Relaxed structures: CaTi2O4

In CaTi2O4, one Ca atom in 6 was replaced by Cu, Sr or Ba. All runs used one cell of 42 atoms, in which the atoms and the lattice relaxed.

Cu substituting for Ca in CaTi2O4 (Cmcm), 1 in 6, relaxed in r2SCAN:
{"group": "Amm2", "cell": {"a": 10.046, "b": 9.113, "c": 9.694}, "sites": [["Ca", "2b", 0.5, 0, 0.2175], ["Ca", "4d", 0, 0.1741, 0.9562], ["Ca", "4e", 0.5, 0.1663, 0.7121], ["Cu", "2a", 0, 0, 0.4343], ["O", "2a", 0, 0, 0.7764], ["O", "2b", 0.5, 0, 0.8956], ["O", "4c", 0.1435, 0, 0.0668], ["O", "4c", 0.2663, 0, 0.3278], ["O", "4c", 0.3558, 0, 0.6002], ["O", "4d", 0, 0.1624, 0.2736], ["O", "4e", 0.5, 0.1705, 0.3968], ["O", "8f", 0.1441, 0.1661, 0.5669], ["O", "8f", 0.2502, 0.1646, 0.832], ["O", "8f", 0.3566, 0.1664, 0.1015], ["Ti", "4c", 0.1794, 0, 0.7028], ["Ti", "4c", 0.3145, 0, 0.9597], ["Ti", "8f", 0.1853, 0.1648, 0.2122], ["Ti", "8f", 0.314, 0.1679, 0.4585]]}

Cu substituting for Ca in CaTi2O4 (Cmcm), 1 in 6, relaxed in PBEsol:
{"group": "Amm2", "cell": {"a": 10.035, "b": 8.986, "c": 9.68}, "sites": [["Ca", "2b", 0.5, 0, 0.2177], ["Ca", "4d", 0, 0.175, 0.9546], ["Ca", "4e", 0.5, 0.1666, 0.7137], ["Cu", "2a", 0, 0, 0.4303], ["O", "2a", 0, 0, 0.7757], ["O", "2b", 0.5, 0, 0.8964], ["O", "4c", 0.1427, 0, 0.0658], ["O", "4c", 0.2647, 0, 0.3285], ["O", "4c", 0.357, 0, 0.6015], ["O", "4d", 0, 0.1614, 0.2723], ["O", "4e", 0.5, 0.1696, 0.3984], ["O", "8f", 0.1435, 0.166, 0.5667], ["O", "8f", 0.2489, 0.1659, 0.8328], ["O", "8f", 0.3575, 0.1665, 0.1017], ["Ti", "4c", 0.1792, 0, 0.7035], ["Ti", "4c", 0.315, 0, 0.959], ["Ti", "8f", 0.1847, 0.1641, 0.2106], ["Ti", "8f", 0.315, 0.1673, 0.4595]]}

Cu substituting for Ca in CaTi2O4 (Cmcm), 1 in 6, relaxed in HSE06:
{"group": "Amm2", "cell": {"a": 9.971, "b": 9.297, "c": 9.552}, "sites": [["Ca", "2b", 0.5, 0, 0.2152], ["Ca", "4d", 0, 0.1744, 0.9602], ["Ca", "4e", 0.5, 0.167, 0.7119], ["Cu", "2a", 0, 0, 0.4351], ["O", "2a", 0, 0, 0.7803], ["O", "2b", 0.5, 0, 0.8936], ["O", "4c", 0.1446, 0, 0.0673], ["O", "4c", 0.2733, 0, 0.3247], ["O", "4c", 0.3533, 0, 0.6004], ["O", "4d", 0, 0.1651, 0.2725], ["O", "4e", 0.5, 0.1694, 0.3964], ["O", "8f", 0.1457, 0.1669, 0.5691], ["O", "8f", 0.2603, 0.1666, 0.8275], ["O", "8f", 0.3539, 0.166, 0.0998], ["Ti", "4c", 0.1818, 0, 0.7077], ["Ti", "4c", 0.3118, 0, 0.9572], ["Ti", "8f", 0.188, 0.1642, 0.2151], ["Ti", "8f", 0.3114, 0.1663, 0.4582]]}

Sr substituting for Ca in CaTi2O4 (Cmcm), 1 in 6, relaxed in r2SCAN:
{"group": "Amm2", "cell": {"a": 10.06, "b": 9.279, "c": 9.715}, "sites": [["Ca", "2b", 0.5, 0, 0.212], ["Ca", "4d", 0, 0.1654, 0.9544], ["Ca", "4e", 0.5, 0.167, 0.713], ["O", "2a", 0, 0, 0.7719], ["O", "2b", 0.5, 0, 0.8934], ["O", "4c", 0.1442, 0, 0.0659], ["O", "4c", 0.2509, 0, 0.3339], ["O", "4c", 0.3568, 0, 0.6011], ["O", "4d", 0, 0.1719, 0.2656], ["O", "4e", 0.5, 0.1663, 0.3943], ["O", "8f", 0.1479, 0.1712, 0.5687], ["O", "8f", 0.2519, 0.1679, 0.8332], ["O", "8f", 0.3576, 0.1658, 0.1001], ["Sr", "2a", 0, 0, 0.4549], ["Ti", "4c", 0.1886, 0, 0.7129], ["Ti", "4c", 0.3144, 0, 0.9562], ["Ti", "8f", 0.1873, 0.1663, 0.2088], ["Ti", "8f", 0.3148, 0.1665, 0.4575]]}

Sr substituting for Ca in CaTi2O4 (Cmcm), 1 in 6, relaxed in PBEsol:
{"group": "Amm2", "cell": {"a": 10.042, "b": 9.129, "c": 9.718}, "sites": [["Ca", "2b", 0.5, 0, 0.2136], ["Ca", "4d", 0, 0.1653, 0.9535], ["Ca", "4e", 0.5, 0.1668, 0.714], ["O", "2a", 0, 0, 0.7707], ["O", "2b", 0.5, 0, 0.8949], ["O", "4c", 0.1434, 0, 0.066], ["O", "4c", 0.2505, 0, 0.3339], ["O", "4c", 0.3576, 0, 0.601], ["O", "4d", 0, 0.1724, 0.2643], ["O", "4e", 0.5, 0.1665, 0.3953], ["O", "8f", 0.1469, 0.1706, 0.5684], ["O", "8f", 0.2514, 0.1672, 0.8335], ["O", "8f", 0.3584, 0.1659, 0.1004], ["Sr", "2a", 0, 0, 0.4523], ["Ti", "4c", 0.1873, 0, 0.7113], ["Ti", "4c", 0.3153, 0, 0.9576], ["Ti", "8f", 0.1865, 0.1668, 0.2084], ["Ti", "8f", 0.3156, 0.1667, 0.458]]}

Sr substituting for Ca in CaTi2O4 (Cmcm), 1 in 6, relaxed in HSE06:
{"group": "Amm2", "cell": {"a": 9.971, "b": 9.574, "c": 9.507}, "sites": [["Ca", "2b", 0.5, 0, 0.2135], ["Ca", "4d", 0, 0.165, 0.9591], ["Ca", "4e", 0.5, 0.1668, 0.7119], ["O", "2a", 0, 0, 0.7724], ["O", "2b", 0.5, 0, 0.8919], ["O", "4c", 0.1455, 0, 0.0661], ["O", "4c", 0.2607, 0, 0.3296], ["O", "4c", 0.3532, 0, 0.6004], ["O", "4d", 0, 0.1723, 0.2675], ["O", "4e", 0.5, 0.1671, 0.393], ["O", "8f", 0.1485, 0.1715, 0.5681], ["O", "8f", 0.2631, 0.1662, 0.8278], ["O", "8f", 0.3547, 0.1648, 0.1007], ["Sr", "2a", 0, 0, 0.4577], ["Ti", "4c", 0.1917, 0, 0.7159], ["Ti", "4c", 0.3121, 0, 0.9563], ["Ti", "8f", 0.1911, 0.1672, 0.2134], ["Ti", "8f", 0.3116, 0.1673, 0.4562]]}

Ba substituting for Ca in CaTi2O4 (Cmcm), 1 in 6, relaxed in r2SCAN:
{"group": "Amm2", "cell": {"a": 10.106, "b": 9.346, "c": 9.737}, "sites": [["Ba", "2a", 0, 0, 0.4556], ["Ca", "2b", 0.5, 0, 0.2126], ["Ca", "4d", 0, 0.1645, 0.9553], ["Ca", "4e", 0.5, 0.1674, 0.7135], ["O", "2a", 0, 0, 0.7735], ["O", "2b", 0.5, 0, 0.8922], ["O", "4c", 0.1452, 0, 0.0653], ["O", "4c", 0.257, 0, 0.3325], ["O", "4c", 0.3568, 0, 0.6019], ["O", "4d", 0, 0.1764, 0.2569], ["O", "4e", 0.5, 0.1667, 0.3947], ["O", "8f", 0.1535, 0.1758, 0.5716], ["O", "8f", 0.2551, 0.1692, 0.8327], ["O", "8f", 0.3589, 0.1646, 0.0997], ["Ti", "4c", 0.1911, 0, 0.7165], ["Ti", "4c", 0.3153, 0, 0.9557], ["Ti", "8f", 0.189, 0.1653, 0.208], ["Ti", "8f", 0.3162, 0.1663, 0.4584]]}

Ba substituting for Ca in CaTi2O4 (Cmcm), 1 in 6, relaxed in PBEsol:
{"group": "Amm2", "cell": {"a": 10.088, "b": 9.184, "c": 9.745}, "sites": [["Ba", "2a", 0, 0, 0.4519], ["Ca", "2b", 0.5, 0, 0.2143], ["Ca", "4d", 0, 0.1646, 0.9546], ["Ca", "4e", 0.5, 0.167, 0.7141], ["O", "2a", 0, 0, 0.7719], ["O", "2b", 0.5, 0, 0.8942], ["O", "4c", 0.1446, 0, 0.0655], ["O", "4c", 0.2556, 0, 0.3329], ["O", "4c", 0.3579, 0, 0.6016], ["O", "4d", 0, 0.1773, 0.2555], ["O", "4e", 0.5, 0.1672, 0.3955], ["O", "8f", 0.1527, 0.1744, 0.5712], ["O", "8f", 0.2532, 0.168, 0.8337], ["O", "8f", 0.3597, 0.1649, 0.1001], ["Ti", "4c", 0.1893, 0, 0.7139], ["Ti", "4c", 0.3162, 0, 0.9577], ["Ti", "8f", 0.1881, 0.1661, 0.208], ["Ti", "8f", 0.317, 0.1667, 0.4583]]}

Ba substituting for Ca in CaTi2O4 (Cmcm), 1 in 6, relaxed in HSE06:
{"group": "Amm2", "cell": {"a": 10.023, "b": 9.607, "c": 9.544}, "sites": [["Ba", "2a", 0, 0, 0.457], ["Ca", "2b", 0.5, 0, 0.2161], ["Ca", "4d", 0, 0.1639, 0.9603], ["Ca", "4e", 0.5, 0.1671, 0.7119], ["O", "2a", 0, 0, 0.7735], ["O", "2b", 0.5, 0, 0.891], ["O", "4c", 0.1467, 0, 0.0657], ["O", "4c", 0.2658, 0, 0.3291], ["O", "4c", 0.3528, 0, 0.6007], ["O", "4d", 0, 0.1772, 0.2587], ["O", "4e", 0.5, 0.1684, 0.3937], ["O", "8f", 0.1533, 0.1763, 0.5706], ["O", "8f", 0.2653, 0.1662, 0.8275], ["O", "8f", 0.3563, 0.163, 0.1007], ["Ti", "4c", 0.1933, 0, 0.718], ["Ti", "4c", 0.314, 0, 0.9569], ["Ti", "8f", 0.1927, 0.167, 0.2125], ["Ti", "8f", 0.3128, 0.1679, 0.4568]]}
